Relaxed structures: VTaCSi

One point defect at a time was put into VTaCSi: Ta vacancy; Ta interstitial. The perfect cell has 32 atoms. Its lattice was held, and the atoms relaxed.

VTaCSi (P-3m1), relaxed in PBEsol:
{"group": "P-3m1", "cell": {"a": 3.056, "c": 12.174}, "sites": [["C", "1a", 0, 0, 0], ["C", "1b", 0, 0, 0.5], ["Si", "2d", "1/3", "2/3", 0.2336], ["Ta", "2d", "1/3", "2/3", 0.6024], ["V", "2d", "1/3", "2/3", 0.9132]]}

VTaCSi (P-3m1), relaxed in r2SCAN+SOC:
{"group": "P-3m1", "cell": {"a": 3.086, "c": 12.102}, "sites": [["C", "1a", 0, 0, 0], ["C", "1b", 0, 0, 0.5], ["Si", "2d", "1/3", "2/3", 0.2339], ["Ta", "2d", "1/3", "2/3", 0.6029], ["V", "2d", "1/3", "2/3", 0.9119]]}

A neutral Ta vacancy in VTaCSi (P-3m1), 32-atom cell, relaxed in r2SCAN:
{"group": "P3m1", "cell": {"a": 6.174, "c": 12.101}, "sites": [["C", "1b", "1/3", "2/3", 0.0009], ["C", "1b", "1/3", "2/3", 0.4973], ["C", "3d", 0.3341, 0.1671, 0.4985], ["C", "3d", 0.3369, 0.1684, 0.9993], ["Si", "1a", 0, 0, 0.7657], ["Si", "1c", "2/3", "1/3", 0.2368], ["Si", "3d", 0.0098, 0.5049, 0.7653], ["Si", "3d", 0.1538, 0.3076, 0.238], ["Ta", "1c", "2/3", "1/3", 0.6107], ["Ta", "3d", 0.1644, 0.3289, 0.5987], ["Ta", "3d", 0.5033, 0.0067, 0.3994], ["V", "1a", 0, 0, 0.0859], ["V", "1c", "2/3", "1/3", 0.9088], ["V", "3d", 0.0009, 0.5005, 0.0867], ["V", "3d", 0.1668, 0.3336, 0.9129]]}

A neutral Ta vacancy in VTaCSi (P-3m1), 32-atom cell, relaxed in PBEsol:
{"group": "P3m1", "cell": {"a": 6.112, "c": 12.174}, "sites": [["C", "1b", "1/3", "2/3", 0.0008], ["C", "1b", "1/3", "2/3", 0.4978], ["C", "3d", 0.3314, 0.1657, 0.4977], ["C", "3d", 0.3366, 0.1683, 0.9993], ["Si", "1a", 0, 0, 0.766], ["Si", "1c", "2/3", "1/3", 0.2366], ["Si", "3d", 0.0091, 0.5045, 0.7654], ["Si", "3d", 0.1546, 0.3092, 0.2381], ["Ta", "1c", "2/3", "1/3", 0.6093], ["Ta", "3d", 0.1648, 0.3295, 0.5985], ["Ta", "3d", 0.5032, 0.0065, 0.4001], ["V", "1a", 0, 0, 0.0853], ["V", "1c", "2/3", "1/3", 0.91], ["V", "3d", 0.0005, 0.5003, 0.0856], ["V", "3d", 0.1666, 0.3333, 0.9141]]}

A neutral Ta vacancy in VTaCSi (P-3m1), 32-atom cell, relaxed in r2SCAN+SOC:
{"group": "P3m1", "cell": {"a": 6.172, "c": 12.102}, "sites": [["C", "1b", "1/3", "2/3", 0.0009], ["C", "1b", "1/3", "2/3", 0.4973], ["C", "3d", 0.3338, 0.1669, 0.4983], ["C", "3d", 0.3369, 0.1684, 0.9993], ["Si", "1a", 0, 0, 0.7656], ["Si", "1c", "2/3", "1/3", 0.2369], ["Si", "3d", 0.0098, 0.5049, 0.7652], ["Si", "3d", 0.154, 0.308, 0.2381], ["Ta", "1c", "2/3", "1/3", 0.6106], ["Ta", "3d", 0.1645, 0.3289, 0.5987], ["Ta", "3d", 0.5034, 0.0067, 0.3996], ["V", "1a", 0, 0, 0.086], ["V", "1c", "2/3", "1/3", 0.9087], ["V", "3d", 0.001, 0.5005, 0.0867], ["V", "3d", 0.1668, 0.3336, 0.9129]]}

A neutral Ta interstitial in VTaCSi (P-3m1), 32-atom cell, relaxed in r2SCAN:
33
Lattice="6.1739 0 0 -3.087 5.3468 0 0 0 12.1012" pbc="T T T"
V 0.078 1.886 0.817
V 1.586 4.498 0.817
V 3.2 1.825 1.032
V -1.531 4.556 1.014
Ta 5.46 0.52 2.813
Si 1.573 1.328 2.836
Si -1.095 2.914 2.835
Si 2.818 3.482 2.836
Si 0.109 5.002 2.834
Ta 3.203 1.824 4.834
Ta -1.508 4.543 4.85
Ta 0.097 1.85 5.025
Ta 1.627 4.5 5.024
C 3.142 0.06 6.14
C -1.475 2.757 6.14
C 0.064 0.071 6.182
C 1.659 2.715 6.171
Ta 1.631 0.953 7.374
Ta 4.691 0.964 7.384
Ta 0.068 3.633 7.391
Ta 3.17 3.62 7.374
Si 0.076 1.835 9.276
Si 3.14 1.859 9.283
Si -1.482 4.528 9.276
Si 1.629 4.525 9.276
V 4.673 0.974 10.948
V 0.045 3.646 10.931
V 1.625 0.956 10.98
V 3.165 3.623 10.98
C 0.041 0.084 12.002
C 3.128 0.062 11.999
C 1.635 2.729 11.976
C -1.483 2.769 11.999

A neutral Ta interstitial in VTaCSi (P-3m1), 32-atom cell, relaxed in PBEsol:
33
Lattice="6.1119 0 0 -3.056 5.2931 0 0 0 12.1739" pbc="T T T"
V 0.08 1.864 0.83
V 1.575 4.452 0.83
V 3.162 1.81 1.018
V -1.514 4.509 1.003
Ta 5.406 0.515 2.828
Si 1.559 1.332 2.849
Si -1.079 2.892 2.848
Si 2.776 3.438 2.849
Si 0.104 4.943 2.848
Ta 3.166 1.808 4.879
Ta -1.493 4.498 4.891
Ta 0.095 1.832 5.046
Ta 1.609 4.455 5.046
C 0.065 0.069 6.211
C 3.11 0.062 6.171
C -1.462 2.73 6.171
C 1.643 2.687 6.202
Ta 1.613 0.942 7.41
Ta 4.645 0.954 7.412
Ta 0.072 3.594 7.418
Ta 3.139 3.585 7.41
Si 0.068 1.819 9.335
Si 3.111 1.839 9.339
Si -1.458 4.477 9.334
Si 1.607 4.485 9.335
V 4.627 0.964 11.037
V 0.056 3.603 11.023
V 1.604 0.944 11.061
V 3.133 3.592 11.061
C 1.622 2.699 12.048
C 0.042 0.083 12.071
C 3.096 0.062 12.081
C -1.469 2.741 12.081

A neutral Ta interstitial in VTaCSi (P-3m1), 32-atom cell, relaxed in r2SCAN+SOC:
33
Lattice="6.1716 0 0 -3.0858 5.3448 0 0 0 12.1025" pbc="T T T"
V 0.079 1.885 0.818
V 1.586 4.496 0.818
V 3.198 1.825 1.033
V -1.53 4.555 1.015
Ta 5.457 0.52 2.814
Si 1.572 1.328 2.837
Si -1.095 2.912 2.835
Si 2.816 3.482 2.837
Si 0.109 5 2.835
Ta 3.202 1.823 4.835
Ta -1.509 4.542 4.851
Ta 0.097 1.85 5.026
Ta 1.626 4.497 5.026
C 3.141 0.06 6.14
C -1.474 2.756 6.14
C 0.064 0.071 6.182
C 1.658 2.714 6.171
Ta 1.63 0.952 7.374
Ta 4.689 0.964 7.384
Ta 0.068 3.632 7.391
Ta 3.17 3.619 7.374
Si 0.076 1.835 9.276
Si 3.139 1.859 9.283
Si -1.481 4.526 9.276
Si 1.628 4.523 9.276
V 4.672 0.974 10.949
V 0.045 3.645 10.932
V 1.625 0.955 10.981
V 3.164 3.622 10.981
C 0.041 0.084 12.003
C 3.127 0.062 12
C 1.635 2.727 11.977
C -1.482 2.768 12
